Computed properties of TaNbCrN3 (P3m1)

This crystal was derived from TaNbVN3 (P3m1; itself made from NbN by substitution) by replacing V by Cr.

Method
Quantum ESPRESSO relaxed the cell in PBEsol, with GBRV 1.5 ultrasoft PBEsol pseudopotentials, cutoffs of 50 Ry for the orbitals and 400 Ry for the density, and Gaussian smearing of 0.1 eV. That geometry also served for all-electron LDA (FLEUR). A copy was also relaxed with the machine-learned potential PET-OMat-S and PBE (VASP).

Computing times, on virtual CPUs of a shared server
Method | k-points | One run
PBEsol (Quantum ESPRESSO) | 14×14×4 | 2.4 min on 6 CPUs
PBE (VASP) | 14×14×4 | not given
LDA (FLEUR) | 14×14×4 | not given
PET-OMat-S | n/a | under 1 s on 1 CPU
One run is the wall time to compute the 6-atom cell from scratch, at fixed geometry with those k-points, plus any analysis of its bands, orbitals and charges, which differs between methods.

The density of states is a broadened average over interpolated bands, and can be 20% or more from the value at the Fermi level itself. The spins were started parallel, and another order may lie lower.

Structure
Trigonal, P3m1 (No. 156), with a = 2.872 Å, c = 8.247 Å
N 1a (0, 0, 0.999), 1a (0, 0, 0.654), 1a (0, 0, 0.348)
Cr 1b (1/3, 2/3, 0.499)
Nb 1b (1/3, 2/3, 0.175)
Ta 1b (1/3, 2/3, 0.825)

Properties
Property | PBEsol | PET-OMat-S | PBE | LDA
Formation energy (eV/atom) | −1.033 | −0.880 | −0.791 | n/a
Spin moment per atom (μB) | 0.07 | n/a | 0.13 | 0.00
Volume per atom (Å³) | 9.82 | 10.24 | 10.21 | n/a
Bulk modulus (GPa) | n/a | 276 | n/a | n/a
Density of states at E_F (states/eV per atom) | 0.46 | n/a | 0.47 | 0.46

It has no band gap in PBEsol, and the states at the Fermi level are mainly Cr d.

Stability
At 0 K, PET-OMat-S finds no imaginary vibration in a supercell of 24 atoms.